Relaxed structures: W3S5Se

Biaxial strain was applied to W3S5Se in the (001) plane. Positive strain is tensile. Indices refer to the conventional cell of the ordered crystal (Cm). On the hexagonal axes of the simpler crystal in which S and Se aren't told apart, (001) is of the type {0001}. The atoms and the rest of the lattice relaxed, so that the only stress is the imposed one.

W3S5Se (Cm), relaxed in PBE+D3(BJ):
{"group": "Cm", "cell": {"a": 5.502, "b": 9.53, "c": 6.389, "beta": 106.59}, "sites": [["S", "2a", 0.414, 0.5, 0.743], ["S", "4b", 0.083, 0.3335, 0.2506], ["S", "4b", 0.4135, 0.1671, 0.7379], ["Se", "2a", 0.092, 0, 0.2771], ["W", "2a", 0.3344, 0, 0.9943], ["W", "4b", 0.3302, 0.3318, 0.9951]]}

W3S5Se (Cm), relaxed in r2SCAN+D3(BJ)-ATM:
{"group": "Cm", "cell": {"a": 5.531, "b": 9.579, "c": 6.607, "beta": 106.1}, "sites": [["S", "2a", 0.0818, 0, 0.2455], ["S", "4b", 0.0828, 0.3331, 0.2508], ["S", "4b", 0.4207, 0.1666, 0.7606], ["Se", "2a", 0.4122, 0.5, 0.7351], ["W", "2a", 0.1653, 0.5, 0.0053], ["W", "4b", 0.1698, 0.1683, 0.0048]]}

W3S5Se (Cm), +1% biaxial strain in the (001) plane, relaxed in PBE+D3(BJ):
{"group": "Cm", "cell": {"a": 5.557, "b": 9.625, "c": 6.364, "beta": 106.82}, "sites": [["S", "2a", 0.0856, 0, 0.256], ["S", "4b", 0.0863, 0.3329, 0.2617], ["S", "4b", 0.4171, 0.1665, 0.7498], ["Se", "2a", 0.4083, 0.5, 0.7236], ["W", "2a", 0.1652, 0.5, 0.0056], ["W", "4b", 0.17, 0.1684, 0.005]]}

W3S5Se (Cm), +2% biaxial strain in the (001) plane, relaxed in PBE+D3(BJ):
{"group": "Cm", "cell": {"a": 5.612, "b": 9.72, "c": 6.339, "beta": 107.06}, "sites": [["S", "2a", 0.0853, 0, 0.2551], ["S", "4b", 0.0863, 0.333, 0.2614], ["S", "4b", 0.4172, 0.1665, 0.7502], ["Se", "2a", 0.4086, 0.5, 0.7244], ["W", "2a", 0.1648, 0.5, 0.0056], ["W", "4b", 0.1702, 0.1686, 0.005]]}

W3S5Se (Cm), +3% biaxial strain in the (001) plane, relaxed in PBE+D3(BJ):
{"group": "Cm", "cell": {"a": 5.667, "b": 9.816, "c": 6.315, "beta": 107.29}, "sites": [["S", "2a", 0.4151, 0.5, 0.7457], ["S", "4b", 0.0826, 0.3335, 0.2495], ["S", "4b", 0.4139, 0.167, 0.7389], ["Se", "2a", 0.0911, 0, 0.275], ["W", "2a", 0.3357, 0, 0.9944], ["W", "4b", 0.3296, 0.3312, 0.995]]}

W3S5Se (Cm), +3% biaxial strain in the (001) plane, relaxed in r2SCAN+D3(BJ)-ATM:
{"group": "Cm", "cell": {"a": 5.697, "b": 9.866, "c": 6.522, "beta": 106.81}, "sites": [["S", "2a", 0.0811, 0, 0.2435], ["S", "4b", 0.0826, 0.3331, 0.2504], ["S", "4b", 0.421, 0.1666, 0.7612], ["Se", "2a", 0.4128, 0.5, 0.7367], ["W", "2a", 0.1641, 0.5, 0.0053], ["W", "4b", 0.1705, 0.1689, 0.0049]]}

W3S5Se (Cm), +3% biaxial strain in the (001) plane, other dimensions held, relaxed in PBE+D3(BJ):
{"group": "Cm", "cell": {"a": 5.667, "b": 9.816, "c": 6.406, "beta": 107.08}, "sites": [["S", "2a", 0.4162, 0.5, 0.7492], ["S", "4b", 0.0816, 0.3335, 0.2458], ["S", "4b", 0.4148, 0.167, 0.7425], ["Se", "2a", 0.0901, 0, 0.2714], ["W", "2a", 0.3356, 0, 0.9945], ["W", "4b", 0.3296, 0.3313, 0.995]]}
